Relaxed structures: HfB2

In HfB2, every Hf atom was replaced by Ti or Zr. Each began in the structure of HfB2, and the atoms and the lattice relaxed within its symmetry.

TiB2 (P6/mmm), held on the lattice of HfB2, relaxed in PBEsol (GPAW):
{"group": "P6/mmm", "cell": {"a": 3.13, "c": 3.459}, "sites": [["B", "2d", "1/3", "2/3", 0.5], ["Ti", "1a", 0, 0, 0]]}

TiB2 (P6/mmm), held on the lattice of HfB2, relaxed in r2SCAN (VASP):
{"group": "P6/mmm", "cell": {"a": 3.133, "c": 3.478}, "sites": [["B", "2d", "1/3", "2/3", 0.5], ["Ti", "1a", 0, 0, 0]]}

TiB2 (P6/mmm), held on the lattice of HfB2, relaxed in PBE (CP2K):
{"group": "P6/mmm", "cell": {"a": 3.14, "c": 3.475}, "sites": [["B", "2d", "1/3", "2/3", 0.5], ["Ti", "1a", 0, 0, 0]]}
